Relaxed structures: Hf5CN4

A uniaxial stress strained Hf5CN4 along [110]. Positive strain is tensile. Indices refer to the conventional cell of the ordered crystal (I4/mmm). On the cubic axes of the simpler crystal in which C and N aren't told apart, [110] is of the type <100>. The atoms and the rest of the lattice relaxed, so that the only stress is the imposed one.

Hf5CN4 (I4/mmm), relaxed in PBE (VASP):
{"group": "I4/mmm", "cell": {"a": 3.218, "c": 22.858}, "sites": [["C", "2b", 0, 0, 0.5], ["Hf", "2a", 0, 0, 0], ["Hf", "4e", 0, 0, 0.2004], ["Hf", "4e", 0, 0, 0.4009], ["N", "4e", 0, 0, 0.1011], ["N", "4e", 0, 0, 0.3002]]}

Hf5CN4 (I4/mmm), -1.5% uniaxial strain along [110], relaxed in PBE (VASP):
{"group": "Fmmm", "cell": {"a": 4.483, "b": 4.561, "c": 22.92}, "sites": [["C", "4b", 0, 0, 0.5], ["Hf", "4a", 0, 0, 0], ["Hf", "8i", 0, 0, 0.2006], ["Hf", "8i", 0, 0, 0.401], ["N", "8i", 0, 0, 0.1012], ["N", "8i", 0, 0, 0.3004]]}

Hf5CN4 (I4/mmm), -3% uniaxial strain along [110], relaxed in PBE (VASP):
{"group": "Fmmm", "cell": {"a": 4.415, "b": 4.572, "c": 22.976}, "sites": [["C", "4b", 0, 0, 0.5], ["Hf", "4a", 0, 0, 0], ["Hf", "8i", 0, 0, 0.2007], ["Hf", "8i", 0, 0, 0.4011], ["N", "8i", 0, 0, 0.1013], ["N", "8i", 0, 0, 0.3005]]}

Hf5CN4 (I4/mmm), -4.5% uniaxial strain along [110], relaxed in PBE (VASP):
{"group": "Fmmm", "cell": {"a": 4.347, "b": 4.584, "c": 23.04}, "sites": [["C", "4b", 0, 0, 0.5], ["Hf", "4a", 0, 0, 0], ["Hf", "8i", 0, 0, 0.2009], ["Hf", "8i", 0, 0, 0.4012], ["N", "8i", 0, 0, 0.1015], ["N", "8i", 0, 0, 0.3007]]}

Hf5CN4 (I4/mmm), -4.5% uniaxial strain along [110], other dimensions held, relaxed in PBE (VASP):
{"group": "Fmmm", "cell": {"a": 4.347, "b": 4.551, "c": 22.857}, "sites": [["C", "4b", 0, 0, 0.5], ["Hf", "4a", 0, 0, 0], ["Hf", "8i", 0, 0, 0.2008], ["Hf", "8i", 0, 0, 0.401], ["N", "8i", 0, 0, 0.1013], ["N", "8i", 0, 0, 0.3006]]}
